Relaxed structures: GeS2

The amount of In in a sheet of GeS2 was varied, by putting it in place of one Ge atom in cells of 36, 24 and 12 atoms. In each cell the atoms and the in-plane lattice relaxed.

A sheet of GeS2, relaxed in PBEsol (GPAW):
3
Lattice="3.4631 0 0 0 3.4631 0 0 0 15.8543" pbc="T T F"
S 0 1.732 6.502
Ge 1.732 1.732 7.927
S 1.732 0 9.352

A sheet of GeS2, relaxed in LAK (VASP):
3
Lattice="3.5107 0 0 0 3.5107 0 0 0 15.8543" pbc="T T F"
S 0 1.755 6.525
Ge 1.755 1.755 7.927
S 1.755 0 9.33

A sheet of GeS2, relaxed in LDA (CP2K):
3
Lattice="3.4078 0 0 0 3.4078 0 0 0 15.8543" pbc="T T F"
S 0 1.704 6.519
Ge 1.704 1.704 7.927
S 1.704 0 9.335

In substituting for Ge in a sheet of GeS2, 8.33% In, relaxed in PBEsol (GPAW):
36
Lattice="-6.9439 10.4251 0 -6.9439 -10.4251 0 0 0 15.8543" pbc="T T F"
S -7.086 -8.688 6.37
S -10.274 1.738 6.37
S -10.405 -5.224 6.491
S -6.909 -5.194 6.548
S -3.507 -5.194 6.548
S -10.451 -1.756 6.548
S -6.955 -1.726 6.491
S -3.461 -1.726 6.491
S -6.889 1.738 6.454
S -3.527 1.738 6.454
S -6.955 5.201 6.491
S -6.909 8.669 6.548
Ge -8.654 1.738 7.828
Ge -1.762 1.738 7.828
Ge -8.672 -5.218 7.93
Ge -8.687 -1.732 7.93
Ge -5.208 -1.696 7.908
Ge -1.728 -1.732 7.93
Ge -5.208 1.738 7.902
Ge -8.687 5.207 7.93
Ge -5.208 5.171 7.908
Ge -5.208 -5.158 8.035
Ge -12.152 -1.792 8.035
In -12.152 1.738 7.964
S -8.696 -6.983 9.316
S -8.663 0.033 9.316
S -5.208 0.025 9.34
S -1.753 0.033 9.316
S -8.663 3.442 9.316
S -5.208 3.45 9.34
S -8.68 -3.475 9.354
S -5.208 -3.36 9.379
S -5.208 6.835 9.379
S -8.68 6.95 9.354
S -5.208 -6.765 9.517
S -12.152 -0.185 9.517

In substituting for Ge in a sheet of GeS2, 8.33% In, relaxed in LDA (CP2K):
36
Lattice="-6.8364 10.2642 0 -6.8364 -10.2642 0 0 0 15.8543" pbc="T T F"
S -6.986 -8.554 6.38
S -10.105 1.711 6.38
S -10.243 -5.142 6.507
S -6.848 -1.701 6.507
S -3.407 -1.701 6.507
S -6.78 1.711 6.469
S -3.474 1.711 6.469
S -6.848 5.122 6.507
S -6.801 -5.114 6.568
S -3.454 -5.114 6.568
S -10.29 -1.728 6.568
S -6.801 8.536 6.568
Ge -8.52 1.711 7.824
Ge -1.735 1.711 7.824
Ge -8.538 -5.138 7.931
Ge -8.553 -1.705 7.931
Ge -5.127 -1.668 7.906
Ge -1.702 -1.705 7.931
Ge -5.127 1.711 7.897
Ge -8.553 5.126 7.931
Ge -5.127 5.09 7.906
Ge -5.127 -5.077 8.04
Ge -11.964 -1.766 8.04
In -11.964 1.711 7.971
S -8.564 -6.876 9.297
S -8.545 -3.421 9.338
S -8.527 0.034 9.297
S -5.127 0.027 9.319
S -1.727 0.034 9.297
S -8.527 3.388 9.297
S -5.127 3.394 9.319
S -8.545 6.843 9.338
S -5.127 -3.301 9.361
S -5.127 6.722 9.361
S -5.127 -6.644 9.513
S -11.964 -0.199 9.513

In substituting for Ge in a sheet of GeS2, 12.5% In, relaxed in PBEsol (GPAW):
24
Lattice="-6.9582 6.9582 0 -6.9582 -6.9582 0 0 0 15.8543" pbc="T T F"
S -7.117 -5.219 6.358
S -10.278 1.74 6.358
S -10.464 -1.749 6.536
S -6.932 -1.73 6.536
S -3.505 -1.73 6.536
S -6.899 1.74 6.469
S -3.538 1.74 6.469
S -6.932 5.209 6.536
Ge -8.67 1.74 7.838
Ge -1.767 1.74 7.838
In -5.219 -5.219 7.927
Ge -8.698 -1.74 7.927
Ge -1.74 -1.74 7.927
Ge -5.219 1.74 7.927
Ge -5.219 -1.712 8.016
Ge -5.219 5.191 8.016
S -8.708 -3.505 9.318
S -8.688 0.026 9.318
S -1.749 0.026 9.318
S -8.688 3.453 9.318
S -5.219 0.059 9.385
S -5.219 3.42 9.385
S -5.219 -3.32 9.497
S -12.177 -0.159 9.497

In substituting for Ge in a sheet of GeS2, 12.5% In, relaxed in LDA (CP2K):
24
Lattice="-6.853 6.853 0 -6.853 -6.853 0 0 0 15.8543" pbc="T T F"
S -7.023 -5.14 6.366
S -10.109 1.713 6.366
S -6.792 1.713 6.488
S -3.488 1.713 6.488
S -10.306 -1.723 6.554
S -6.826 -1.703 6.554
S -3.453 -1.703 6.554
S -6.826 5.13 6.554
Ge -8.539 1.713 7.835
Ge -1.74 1.713 7.835
In -5.14 -5.14 7.927
Ge -8.566 -1.713 7.927
Ge -1.713 -1.713 7.927
Ge -5.14 1.713 7.927
Ge -5.14 -1.686 8.019
Ge -5.14 5.113 8.019
S -8.576 -3.453 9.3
S -8.556 0.027 9.3
S -1.723 0.027 9.3
S -8.556 3.4 9.3
S -5.14 0.061 9.367
S -5.14 3.365 9.367
S -5.14 -3.256 9.488
S -11.993 -0.171 9.488

In substituting for Ge in a sheet of GeS2, 25% In, relaxed in PBEsol (GPAW):
12
Lattice="6.9916 0 0 0 6.9916 0 0 0 15.8543" pbc="T T F"
S 3.584 1.748 6.323
S 6.903 1.748 6.323
S 0.05 5.244 6.572
S 3.446 5.244 6.572
Ge 5.244 1.748 7.753
In 1.748 1.748 7.927
Ge 5.244 5.244 7.927
Ge 1.748 5.244 8.101
S 5.244 0.05 9.283
S 5.244 3.446 9.283
S 1.748 3.584 9.531
S 1.748 6.903 9.531

In substituting for Ge in a sheet of GeS2, 25% In, relaxed in PBE (Quantum ESPRESSO):
12
Lattice="7.1121 0 0 0 7.1121 0 0 0 15.8543" pbc="T T F"
S 3.657 1.778 6.322
S 7.011 1.778 6.322
S 0.048 5.334 6.578
S 3.508 5.334 6.578
Ge 5.334 1.778 7.748
In 1.778 1.778 7.927
Ge 5.334 5.334 7.927
Ge 1.778 5.334 8.106
S 5.334 0.048 9.277
S 5.334 3.508 9.277
S 1.778 3.657 9.533
S 1.778 7.011 9.533

In substituting for Ge in a sheet of GeS2, 25% In, relaxed in LAK (VASP):
12
Lattice="7.1233 0 0 0 7.1233 0 0 0 15.8543" pbc="T T F"
S 3.667 1.781 6.34
S 7.018 1.781 6.34
S 0.048 5.342 6.6
S 3.514 5.342 6.6
Ge 5.342 1.781 7.746
In 1.781 1.781 7.927
Ge 5.342 5.342 7.927
Ge 1.781 5.342 8.109
S 5.342 0.048 9.255
S 5.342 3.514 9.255
S 1.781 3.667 9.515
S 1.781 7.018 9.515

In substituting for Ge in a sheet of GeS2, 25% In, relaxed in LDA (CP2K):
12
Lattice="6.8938 0 0 0 6.8938 0 0 0 15.8543" pbc="T T F"
S 3.542 1.723 6.331
S 6.798 1.723 6.331
S 0.051 5.17 6.591
S 3.396 5.17 6.591
Ge 5.17 1.723 7.745
In 1.723 1.723 7.927
Ge 5.17 5.17 7.927
Ge 1.723 5.17 8.11
S 5.17 0.051 9.263
S 5.17 3.396 9.263
S 1.723 3.542 9.524
S 1.723 6.798 9.524
